Relaxed structures: Co2MnGa

The amount of Hf in Co2MnGa was varied, by putting it in place of one Mn atom in cells of 32 and 16 atoms. In each cell the atoms and the lattice relaxed.

Co2MnGa (Fm-3m), spin-polarized, relaxed in r2SCAN+rVV10 (our DFT code):
{"group": "Fm-3m", "cell": {"a": 5.657}, "sites": [["Co", "8c", 0.25, 0.25, 0.25], ["Ga", "4b", 0, 0, 0.5], ["Mn", "4a", 0, 0, 0]]}

Co2MnGa (Fm-3m), spin-polarized, relaxed in HSE06 (our DFT code) (doubtful):
{"group": "Fm-3m", "cell": {"a": 6.011}, "sites": [["Co", "8c", 0.25, 0.25, 0.25], ["Ga", "4b", 0, 0, 0.5], ["Mn", "4a", 0, 0, 0]]}

Hf substituting for Mn in Co2MnGa (Fm-3m), 12.5% Hf, spin-polarized, relaxed in r2SCAN (our DFT code):
{"group": "Fm-3m", "cell": {"a": 11.441}, "sites": [["Co", "32f", 0.1254, 0.1254, 0.3746], ["Co", "32f", 0.1278, 0.1278, 0.1278], ["Ga", "8c", 0.25, 0.25, 0.25], ["Ga", "24e", 0, 0, 0.253], ["Hf", "4a", 0, 0, 0], ["Mn", "4b", 0, 0, 0.5], ["Mn", "24d", 0, 0.25, 0.25]]}

Hf substituting for Mn in Co2MnGa (Fm-3m), 12.5% Hf, spin-polarized, relaxed in PBEsol (our DFT code):
{"group": "Fm-3m", "cell": {"a": 11.353}, "sites": [["Co", "32f", 0.1256, 0.1256, 0.3744], ["Co", "32f", 0.1282, 0.1282, 0.1282], ["Ga", "8c", 0.25, 0.25, 0.25], ["Ga", "24e", 0, 0, 0.2532], ["Hf", "4a", 0, 0, 0], ["Mn", "4b", 0, 0, 0.5], ["Mn", "24d", 0, 0.25, 0.25]]}

Hf substituting for Mn in Co2MnGa (Fm-3m), 12.5% Hf, spin-polarized, relaxed in r2SCAN+rVV10 (our DFT code):
{"group": "Fm-3m", "cell": {"a": 11.402}, "sites": [["Co", "32f", 0.1254, 0.1254, 0.3746], ["Co", "32f", 0.1278, 0.1278, 0.1278], ["Ga", "8c", 0.25, 0.25, 0.25], ["Ga", "24e", 0, 0, 0.253], ["Hf", "4a", 0, 0, 0], ["Mn", "4b", 0, 0, 0.5], ["Mn", "24d", 0, 0.25, 0.25]]}

Hf substituting for Mn in Co2MnGa (Fm-3m), 25% Hf, spin-polarized, relaxed in r2SCAN (our DFT code):
{"group": "Pm-3m", "cell": {"a": 5.762}, "sites": [["Co", "8g", 0.2559, 0.2559, 0.2559], ["Ga", "1b", 0.5, 0.5, 0.5], ["Ga", "3d", 0, 0, 0.5], ["Hf", "1a", 0, 0, 0], ["Mn", "3c", 0, 0.5, 0.5]]}

Hf substituting for Mn in Co2MnGa (Fm-3m), 25% Hf, spin-polarized, relaxed in PBEsol (our DFT code):
{"group": "Pm-3m", "cell": {"a": 5.719}, "sites": [["Co", "8g", 0.2568, 0.2568, 0.2568], ["Ga", "1b", 0.5, 0.5, 0.5], ["Ga", "3d", 0, 0, 0.5], ["Hf", "1a", 0, 0, 0], ["Mn", "3c", 0, 0.5, 0.5]]}

Hf substituting for Mn in Co2MnGa (Fm-3m), 25% Hf, spin-polarized, relaxed in LDA (Quantum ESPRESSO):
{"group": "Pm-3m", "cell": {"a": 5.651}, "sites": [["Co", "8g", 0.2568, 0.2568, 0.2568], ["Ga", "1b", 0.5, 0.5, 0.5], ["Ga", "3d", 0, 0, 0.5], ["Hf", "1a", 0, 0, 0], ["Mn", "3c", 0, 0.5, 0.5]]}

Hf substituting for Mn in Co2MnGa (Fm-3m), 25% Hf, spin-polarized, relaxed in r2SCAN+rVV10 (our DFT code):
{"group": "Pm-3m", "cell": {"a": 5.742}, "sites": [["Co", "8g", 0.256, 0.256, 0.256], ["Ga", "1b", 0.5, 0.5, 0.5], ["Ga", "3d", 0, 0, 0.5], ["Hf", "1a", 0, 0, 0], ["Mn", "3c", 0, 0.5, 0.5]]}

Hf substituting for Mn in Co2MnGa (Fm-3m), 25% Hf, spin-polarized, relaxed in HSE06 (our DFT code) (doubtful):
{"group": "Pm-3m", "cell": {"a": 6.081}, "sites": [["Co", "8g", 0.2537, 0.2537, 0.2537], ["Ga", "1b", 0.5, 0.5, 0.5], ["Ga", "3d", 0, 0, 0.5], ["Hf", "1a", 0, 0, 0], ["Mn", "3c", 0, 0.5, 0.5]]}
